Orthorhombic ZnCrO2 from first principles

This crystal was derived from MgNiO2 (P4/mmm) by replacing Mg by Zn, then replacing Ni by Cr.

We optimised the atoms and lattice with plane-wave PBEsol in our DFT code, keeping the symmetry. We then ran the hybrid HSE06 (our DFT code) and LDA+U (VASP; U = 3 eV on Cr d, U = 5.3 eV on Fe d, U = 4 eV on Co d, U = 6.4 eV on Ni d, U = 7.5 eV on Zn d) on the result. For comparison we relaxed it with the machine-learned potential PET-OMat-S.

Computing times, on virtual CPUs of a shared AMD EPYC server
Method | k-points | One run
PBEsol (our DFT code) | 12×7×7 | 60 s on 1 CPU
LDA+U (VASP) | 12×7×7 | not given
r2SCAN (VASP) | 12×7×7 | not given
HSE06 (our DFT code) | 11×7×7 | 68 s on 8 CPUs
HSE06 (VASP) | 7×4×4 | not given
PET-OMat-S | n/a | under 1 s on 1 CPU
PBEsol+DMFT (w2dynamics) | 18×18×10 | not given
One run is the wall time to compute the 8-atom cell from scratch, at fixed geometry with those k-points, plus any analysis of its bands, orbitals and charges, which differs between methods. DMFT's k-points and times are for primitive cells, which can have fewer atoms, and one run covers its bands and all the iterations of its loop.

The cell's proportions changed by 27% as it relaxed. Bulk ZnCrO2 was computed with one antiparallel order, which can lower its symmetry. At its relaxed geometry under PBEsol, the parallel order ends about 210 meV per magnetic atom higher, and no other order was tried.

Property | Method and value
Band gap (eV) | PBEsol gives 0.07, HSE06 gives 1.78, LDA+U gives 0.73
Formation energy (eV/atom) | PBEsol gives −1.218
Volume per atom (Å³) | PBEsol gives 10.43, PET-OMat-S gives 11.04
Bulk modulus (GPa) | PET-OMat-S gives 122

Dynamical mean-field theory (PBEsol+DMFT in w2dynamics; U = 5.7 eV and J = 0.7 eV on Cr d; a static U of 8 eV on O p) describes the paramagnet at 600 K. Such results depend on U and J, and a gap is typically 0.6 eV off. The paramagnet is an insulator, whose states are 82% Cr d just below the gap and 69% just above. It has a gap of about 1.3 eV and unscreened d moments of up to 3.8 μB.

At 0 K, PBEsol finds it unstable, with imaginary vibration at the zone centre (down to 114i cm⁻¹).

{"space_group": "Cmmm (No. 65)", "abc_angstrom": [5.629, 10.16, 2.917], "angles": [90, 90, 90], "sites": [["O", "4g", 0.2499, 0, 0], ["O", "4j", 0, 0.2503, 0.5], ["Zn", "4e", 0.25, 0.25, 0], ["Cr", "2d", 0, 0, 0.5], ["Cr", "2c", 0, 0.5, 0.5]]}